Computed properties of Pb2TeBrCl (C2/m)

This crystal was derived from Pb2SeBr2 (R-3m) by replacing Se by Te, then replacing 50% of the Br by Cl in an ordered pattern.

Method
Our DFT code relaxed the cell in r2SCAN+rVV10, with our DFT code's soft PAW datasets, plane waves to 500 eV, Gaussian smearing of 0.02 eV. That geometry also served for the hybrid HSE06 (our DFT code). A copy was also relaxed with rVV10 (our DFT code).

Computing times, on virtual CPUs of a shared AMD EPYC server
Method | k-points | One run
r2SCAN+rVV10 (our DFT code) | 5×3×5 | 55 s on 2 CPUs
r2SCAN+rVV10 (VASP) | 5×3×5 | not given
rVV10 (our DFT code) | 5×3×5 | 50 s on 1 CPU
rSCAN (VASP) | 5×3×5 | not given
MS-B86bl (VASP) | 5×3×5 | not given
HSE06 (our DFT code) | 3×2×3 | 86 s on 1 CPU
DD-r2SCANH (our DFT code) | 3×2×3 | 72 s on 2 CPUs
One run is the wall time to compute the 10-atom cell from scratch, at fixed geometry with those k-points, plus any analysis of its bands, orbitals and charges, which differs between methods. One run of DD-r2SCANH (our DFT code) leaves out the run for its permittivity.

Spin-orbit coupling is left out of the properties listed below, though the crystal holds Pb and Te. The formation energy's elemental references include the Br2 molecule.

Properties
Band gap (eV): r2SCAN+rVV10 gives 2.07, HSE06 gives 2.34, rVV10 gives 1.64
Formation energy (eV/atom): r2SCAN+rVV10 gives −0.957, rVV10 gives −0.891
Volume per atom (Å³): r2SCAN+rVV10 gives 33.46, rVV10 gives 34.19
Bulk modulus (GPa): rVV10 gives 24
Harmonic-mean electron mass (m_e): r2SCAN+rVV10 gives 0.251, rVV10 gives 0.229

In r2SCAN+rVV10 the gap is direct in this ordered cell; the conduction edge is mainly Pb p. Local-orbital LDA in the program CP2K disagrees on the volume per atom, giving 30.98 Å³.

Stability
At 0 K, r2SCAN+rVV10 finds no imaginary vibration at the zone centre.

Structure
data_Pb2TeBrCl
_symmetry_space_group_name_H-M 'C2/m'
_symmetry_Int_Tables_number 12
_cell_length_a 19.365
_cell_length_b 4.495
_cell_length_c 7.769
_cell_angle_alpha 90
_cell_angle_beta 98.36
_cell_angle_gamma 90
loop_
_atom_site_label
_atom_site_fract_x
_atom_site_fract_y
_atom_site_fract_z
Te1 0.2492 0 0.2522
Cl1 0.0769 0 0.8579
Br1 0.5658 0 0.3469
Pb1 0.1483 0 0.5494
Pb2 0.6486 0 0.0442